Computed properties of ScZrPd4 (F-43m)

This crystal was modelled from ScZrIr4 (F-43m; itself made from ScIr2 by substitution) by replacing Ir by Pd.

We optimised the atoms and lattice with plane-wave PBEsol in Quantum ESPRESSO, keeping the symmetry. For comparison we relaxed it with the machine-learned potential PET-OMat-S and PBE (GPAW).

Computing times, on virtual CPUs of a shared server
Method | k-points | One run
PBEsol (Quantum ESPRESSO) | 9×9×9 | 2 min on 4 CPUs
PBE (GPAW) | 9×9×9 | not given
r2SCAN (VASP) | 9×9×9 | not given
PET-OMat-S | n/a | under 1 s on 1 CPU
One run is the wall time to compute the 6-atom cell from scratch, at fixed geometry with those k-points, plus any analysis of its bands, orbitals and charges, which differs between methods.

A machine-learned potential finds that this structure, once disturbed, distorts and gains at least 43 meV per atom. The density of states is a broadened average over interpolated bands, and can be 20% or more from the value at the Fermi level itself.

data_ScZrPd4
_symmetry_space_group_name_H-M 'F-43m'
_symmetry_Int_Tables_number 216
_cell_length_a 7.394
_cell_length_b 7.394
_cell_length_c 7.394
_cell_angle_alpha 90
_cell_angle_beta 90
_cell_angle_gamma 90
loop_
_atom_site_label
_atom_site_fract_x
_atom_site_fract_y
_atom_site_fract_z
Sc1 0.25 0.25 0.25
Zr1 0 0 0
Pd1 0.1249 0.1249 0.6249

Formation energy (eV/atom): PBEsol gives −0.601, PET-OMat-S gives −0.605, PBE gives −0.582
Volume per atom (Å³): PBEsol gives 16.84, PET-OMat-S gives 17.48, PBE gives 17.54
Bulk modulus (GPa): PET-OMat-S gives 148
Density of states at E_F (states/eV per atom): PBEsol gives 0.83, PBE gives 0.87

It has no band gap in PBEsol.

At 0 K, PET-OMat-S finds it unstable, with imaginary vibration at the zone centre (down to 65i cm⁻¹).